Relaxed structures: Co7Pt

In Co7Pt, a fraction x of the Pt atoms was replaced by Ni. Every composition used one cell of 24 atoms with 3 of these sites, and the atoms and the lattice relaxed.

Co7Pt (Immm), spin-polarized, relaxed in r2SCAN:
{"group": "Immm", "cell": {"a": 5.075, "b": 5.079, "c": 7.188}, "sites": [["Co", "2a", 0, 0, 0], ["Co", "2b", 0, 0.5, 0.5], ["Co", "2d", 0, 0.5, 0], ["Co", "8k", 0.25, 0.25, 0.25], ["Pt", "2c", 0, 0, 0.5]]}

Co7Pt (Immm), spin-polarized, relaxed in PBEsol:
{"group": "Immm", "cell": {"a": 5.008, "b": 5.012, "c": 7.092}, "sites": [["Co", "2a", 0, 0, 0], ["Co", "2b", 0, 0.5, 0.5], ["Co", "2d", 0, 0.5, 0], ["Co", "8k", 0.25, 0.25, 0.25], ["Pt", "2c", 0, 0, 0.5]]}

Co21Ni2Pt (Immm), spin-polarized, relaxed in PBEsol:
{"group": "Immm", "cell": {"a": 4.945, "b": 6.969, "c": 14.826}, "sites": [["Co", "2b", 0, 0.5, 0.5], ["Co", "2c", 0, 0, 0.5], ["Co", "2d", 0, 0.5, 0], ["Co", "4i", 0, 0, 0.1698], ["Co", "4j", 0, 0.5, 0.1677], ["Co", "4j", 0, 0.5, 0.3332], ["Co", "8k", 0.25, 0.25, 0.25], ["Co", "16o", 0.2451, 0.2442, 0.4148], ["Ni", "4i", 0, 0, 0.3323], ["Pt", "2a", 0, 0, 0]]}

Co7Ni (Immm), spin-polarized, relaxed in r2SCAN:
{"group": "Immm", "cell": {"a": 4.95, "b": 4.955, "c": 7.016}, "sites": [["Co", "2a", 0, 0, 0], ["Co", "2b", 0, 0.5, 0.5], ["Co", "2d", 0, 0.5, 0], ["Co", "8k", 0.25, 0.25, 0.25], ["Ni", "2c", 0, 0, 0.5]]}

Co7Ni (Immm), spin-polarized, relaxed in PBEsol:
{"group": "Immm", "cell": {"a": 4.899, "b": 4.9, "c": 6.935}, "sites": [["Co", "2a", 0, 0, 0], ["Co", "2b", 0, 0.5, 0.5], ["Co", "2d", 0, 0.5, 0], ["Co", "8k", 0.25, 0.25, 0.25], ["Ni", "2c", 0, 0, 0.5]]}
